Relaxed structures: Ge4S2SeTe

Hydrostatic pressure was applied to Ge4S2SeTe. The atoms and the lattice relaxed at each pressure.

Ge4S2SeTe (I-4m2), unstable to distortion according to a learned potential, relaxed in LDA (CP2K):
{"group": "I-4m2", "cell": {"a": 5.534, "c": 10.978}, "sites": [["Ge", "4e", 0, 0, 0.2423], ["Ge", "4f", 0, 0.5, 0.0143], ["S", "2a", 0, 0, 0], ["S", "2c", 0, 0.5, 0.25], ["Se", "2b", 0, 0, 0.5], ["Te", "2d", 0, 0.5, 0.75]]}

Ge4S2SeTe (I-4m2), at 2 GPa, relaxed in PBE (VASP):
{"group": "I-4m2", "cell": {"a": 5.614, "c": 11.131}, "sites": [["Ge", "4e", 0, 0, 0.242], ["Ge", "4f", 0, 0.5, 0.0141], ["S", "2a", 0, 0, 0], ["S", "2c", 0, 0.5, 0.25], ["Se", "2b", 0, 0, 0.5], ["Te", "2d", 0, 0.5, 0.75]]}

Ge4S2SeTe (I-4m2), at 2 GPa, relaxed in r2SCAN (VASP):
{"group": "I-4m2", "cell": {"a": 5.577, "c": 11.059}, "sites": [["Ge", "4e", 0, 0, 0.2421], ["Ge", "4f", 0, 0.5, 0.0137], ["S", "2a", 0, 0, 0], ["S", "2c", 0, 0.5, 0.25], ["Se", "2b", 0, 0, 0.5], ["Te", "2d", 0, 0.5, 0.75]]}

Ge4S2SeTe (I-4m2), at 2 GPa, relaxed in LDA (CP2K):
{"group": "I-4m2", "cell": {"a": 5.482, "c": 10.88}, "sites": [["Ge", "4e", 0, 0, 0.2425], ["Ge", "4f", 0, 0.5, 0.0141], ["S", "2a", 0, 0, 0], ["S", "2c", 0, 0.5, 0.25], ["Se", "2b", 0, 0, 0.5], ["Te", "2d", 0, 0.5, 0.75]]}

Ge4S2SeTe (I-4m2), at 4 GPa, relaxed in PBE (VASP):
{"group": "I-4m2", "cell": {"a": 5.559, "c": 11.026}, "sites": [["Ge", "4e", 0, 0, 0.2421], ["Ge", "4f", 0, 0.5, 0.014], ["S", "2a", 0, 0, 0], ["S", "2c", 0, 0.5, 0.25], ["Se", "2b", 0, 0, 0.5], ["Te", "2d", 0, 0.5, 0.75]]}

Ge4S2SeTe (I-4m2), at 4 GPa, relaxed in r2SCAN (VASP):
{"group": "I-4m2", "cell": {"a": 5.526, "c": 10.96}, "sites": [["Ge", "4e", 0, 0, 0.2424], ["Ge", "4f", 0, 0.5, 0.0135], ["S", "2a", 0, 0, 0], ["S", "2c", 0, 0.5, 0.25], ["Se", "2b", 0, 0, 0.5], ["Te", "2d", 0, 0.5, 0.75]]}

Ge4S2SeTe (I-4m2), at 4 GPa, relaxed in LDA (CP2K):
{"group": "I-4m2", "cell": {"a": 5.437, "c": 10.793}, "sites": [["Ge", "4e", 0, 0, 0.2427], ["Ge", "4f", 0, 0.5, 0.0139], ["S", "2a", 0, 0, 0], ["S", "2c", 0, 0.5, 0.25], ["Se", "2b", 0, 0, 0.5], ["Te", "2d", 0, 0.5, 0.75]]}

Ge4S2SeTe (I-4m2), at 8 GPa, relaxed in PBE (VASP):
{"group": "I-4m2", "cell": {"a": 5.467, "c": 10.85}, "sites": [["Ge", "4e", 0, 0, 0.2424], ["Ge", "4f", 0, 0.5, 0.0138], ["S", "2a", 0, 0, 0], ["S", "2c", 0, 0.5, 0.25], ["Se", "2b", 0, 0, 0.5], ["Te", "2d", 0, 0.5, 0.75]]}

Ge4S2SeTe (I-4m2), at 8 GPa, relaxed in r2SCAN (VASP):
{"group": "I-4m2", "cell": {"a": 5.44, "c": 10.796}, "sites": [["Ge", "4e", 0, 0, 0.2427], ["Ge", "4f", 0, 0.5, 0.0133], ["S", "2a", 0, 0, 0], ["S", "2c", 0, 0.5, 0.25], ["Se", "2b", 0, 0, 0.5], ["Te", "2d", 0, 0.5, 0.75]]}

Ge4S2SeTe (I-4m2), at 8 GPa, relaxed in LDA (CP2K):
{"group": "I-4m2", "cell": {"a": 5.357, "c": 10.64}, "sites": [["Ge", "4e", 0, 0, 0.2428], ["Ge", "4f", 0, 0.5, 0.0138], ["S", "2a", 0, 0, 0], ["S", "2c", 0, 0.5, 0.25], ["Se", "2b", 0, 0, 0.5], ["Te", "2d", 0, 0.5, 0.75]]}
